LaYLu4N6 (C2)

This crystal was derived from LaY5N6 (C2/m) by replacing 80% of the Y by Lu in an ordered pattern.

Method
Structure relaxed by r2SCAN in our DFT code. Also run on that structure: the hybrid HSE06 (VASP). Relaxed separately: PBEsol (our DFT code) and the machine-learned potential PET-MAD-S 1.6.

Computing times, on virtual CPUs of a shared AMD EPYC server
Method | k-points | One run
r2SCAN (our DFT code) | 7×7×6 | 4.4 min on 1 CPU
PBEsol (our DFT code) | 7×7×6 | 2.5 min on 1 CPU
HSE06 (VASP) | 3×3×3 | not given
PET-MAD-S 1.6 | n/a | under 1 s on 1 CPU
One run is the wall time to compute the 12-atom cell from scratch, at fixed geometry with those k-points, plus any analysis of its bands, orbitals and charges, which differs between methods. Semilocal runs correct the energies, forces and stresses of HSE06 (VASP) for a coarse k-mesh, and a single run's time leaves them out.

The HSE06 k-mesh is coarse, which can put its gap about 0.05 eV off.

Structure
The crystal is monoclinic (C2). Its primitive cell in extended XYZ format, in Å:
12
Lattice="2.985 -5.1674 0.0029 2.985 5.1674 0.0029 -1.9822 0 5.6065" pbc="T T T"
N 0.108 -0.022 4.177
N 3.88 -0.022 1.435
N 2.958 -1.779 4.186
N 1.068 1.799 1.431
N 1.03 -1.779 1.426
N 2.92 1.799 4.181
Lu 1.994 -0.004 2.806
Lu 2.985 -1.704 0.003
Lu 2.985 1.727 0.003
Lu 1.994 3.411 2.806
Y 1.994 -3.431 2.806
La 2.985 -5.162 0.003

La has 6 N at 2.51 to 2.53 Å; Y has 6 N at 2.36 to 2.49 Å; Lu has 6 N at 2.31 to 2.47 Å.

Properties
Property | Method and value
Band gap (eV) | r2SCAN gives 0.39, HSE06 gives 0.97, PBEsol gives 0.00
Formation energy (eV/atom) | r2SCAN gives −1.902, PBEsol gives −1.761, PET-MAD-S 1.6 gives −1.973
Volume per atom (Å³) | r2SCAN gives 14.42, PBEsol gives 14.09, PET-MAD-S 1.6 gives 14.23
Bulk modulus (GPa) | PET-MAD-S 1.6 gives 151
Harmonic-mean hole mass (m_e) | r2SCAN gives 0.39

In r2SCAN the valence edge is mainly N p; the conduction edge is mainly Lu d and La d. r2SCAN+rVV10 in our DFT code has no result, as its electronic state failed the program's own checks.

Stability
At 0 K, r2SCAN finds a vibration that is very soft or unstable.